Relaxed structures: MgAg3In3

The outermost plane of In on both faces of a (0001) film of MgAg3In3 was replaced by Zn, Sn or Tl. The film has 28 atoms in its cell. They relaxed, at the in-plane lattice that an earlier step gave it.

A (0001) film of MgAg3In3, about 11 Å thick (on the ordered crystal's own axes), relaxed in PBEsol:
28
Lattice="7.9488 0 0 -3.9744 6.8839 0 0 0 22.5395" pbc="T T F"
In 0.965 2.331 6.575
In -2.438 4.883 6.575
In 1.473 6.554 6.575
Ag 2.835 0.362 7.557
Ag 6.218 2.274 7.557
Ag 2.871 4.248 7.557
Mg 0 0 8.428
Mg 0 4.589 8.486
Ag 5.109 0.258 9.377
Ag 1.644 2.331 9.377
Ag 5.171 4.295 9.377
In -1.085 2.228 10.36
In 2.588 4.83 10.36
In -1.503 6.71 10.36
In 5.06 0.067 12.18
In 1.503 2.469 12.18
In 5.361 4.348 12.18
Ag -1.134 2.036 13.163
Ag 2.778 4.883 13.163
Ag -1.644 6.848 13.163
Mg 3.974 2.295 14.112
Mg 0 4.589 14.054
Ag 5.706 0.021 14.983
Ag 1.139 1.932 14.983
Ag 5.078 4.931 14.983
In -1.473 2.624 15.965
In 2.438 4.296 15.965
In -0.965 6.848 15.965

A (0001) film of MgAg3In3, about 11 Å thick (on the ordered crystal's own axes), with Zn for the outermost In, relaxed in PBEsol:
28
Lattice="7.9488 0 0 -3.9744 6.8839 0 0 0 22.3899" pbc="T T F"
Mg 0 0 6.922
Zn 1.102 2.441 7.15
Zn -2.412 4.71 7.15
Zn 1.31 6.618 7.15
Ag 2.707 0.254 7.503
Ag 6.375 2.217 7.503
Ag 2.841 4.412 7.503
Mg 0 4.589 8.597
Ag 4.631 0.761 9.473
Ag 2.318 2.492 9.473
Ag 4.974 3.63 9.473
In -0.522 1.814 10.159
In 2.664 5.525 10.159
In -2.142 6.428 10.159
In 4.496 0.48 12.231
In 2.142 2.75 12.231
In 5.285 3.653 12.231
Ag -0.657 1.533 12.917
Ag 2.975 5.548 12.917
Ag -2.318 6.686 12.917
Mg 0 4.589 13.793
Ag 5.548 0.077 14.887
Ag 1.267 2.04 14.887
Ag 5.108 4.766 14.887
Zn -1.31 2.561 15.239
Zn 2.412 4.469 15.239
Zn -1.102 6.738 15.239
Mg 3.974 2.295 15.468

A (0001) film of MgAg3In3, about 11 Å thick (on the ordered crystal's own axes), with Sn for the outermost In, relaxed in PBEsol:
28
Lattice="7.9488 0 0 -3.9744 6.8839 0 0 0 22.3899" pbc="T T F"
Sn 1.045 2.305 6.39
Sn -2.5 4.826 6.39
Sn 1.455 6.636 6.39
Ag 2.789 0.257 7.488
Ag 6.332 2.287 7.488
Ag 2.802 4.34 7.488
Mg 0 0 8.284
Mg 0 4.589 8.329
Ag 5.175 0.186 9.197
Ag 1.548 2.31 9.197
Ag 5.201 4.389 9.197
In -1.207 2.273 10.354
In 2.61 4.702 10.354
In -1.403 6.793 10.354
In 5.181 0.022 12.035
In 1.403 2.386 12.035
In 5.339 4.476 12.035
Ag -1.2 2.109 13.193
Ag 2.748 4.79 13.193
Ag -1.548 6.869 13.193
Mg 3.974 2.295 14.106
Mg 0 4.589 14.061
Ag 5.591 0.007 14.902
Ag 1.185 2.038 14.902
Ag 5.147 4.839 14.902
Sn -1.455 2.542 16
Sn 2.5 4.352 16
Sn -1.045 6.873 16

A (0001) film of MgAg3In3, about 11 Å thick (on the ordered crystal's own axes), with Tl for the outermost In, relaxed in PBEsol:
28
Lattice="7.9488 0 0 -3.9744 6.8839 0 0 0 22.3899" pbc="T T F"
Tl 0.564 2.203 6.408
Tl -2.349 5.294 6.408
Tl 1.784 6.271 6.408
Ag 3.14 0.818 7.527
Ag 5.67 2.31 7.527
Ag 3.113 3.756 7.527
Mg 0 4.589 8.4
Mg 0 0 8.573
Ag 5.207 0.139 9.317
Ag 1.491 2.305 9.317
Ag 5.225 4.44 9.317
In -1.179 2.286 10.264
In 2.584 4.72 10.264
In -1.405 6.761 10.264
In 5.153 0.008 12.126
In 1.405 2.417 12.126
In 5.365 4.459 12.126
Ag -1.233 2.156 13.073
Ag 2.724 4.738 13.073
Ag -1.491 6.873 13.073
Mg 3.974 2.295 13.817
Mg 0 4.589 13.99
Ag 0.834 1.477 14.863
Ag -3.113 5.423 14.863
Ag 2.278 6.868 14.863
Tl 3.41 0.091 15.982
Tl 6.165 2.907 15.982
Tl 2.349 3.885 15.982
